Relaxed structures: CrTe2

In CrTe2, every Te atom was replaced by S or Se. Each began in the structure of CrTe2, and the atoms and the lattice relaxed within its symmetry.

CrS2 (P-3m1), spin-polarized, unstable to distortion according to a learned potential, relaxed in rVV10:
{"group": "P-3m1", "cell": {"a": 3.372, "c": 5.388}, "sites": [["Cr", "1b", 0, 0, 0.5], ["S", "2d", "1/3", "2/3", 0.2492]]}

CrSe2 (P-3m1), spin-polarized, unstable to distortion according to a learned potential, relaxed in rVV10:
{"group": "P-3m1", "cell": {"a": 3.555, "c": 5.718}, "sites": [["Cr", "1b", 0, 0, 0.5], ["Se", "2d", "1/3", "2/3", 0.2462]]}
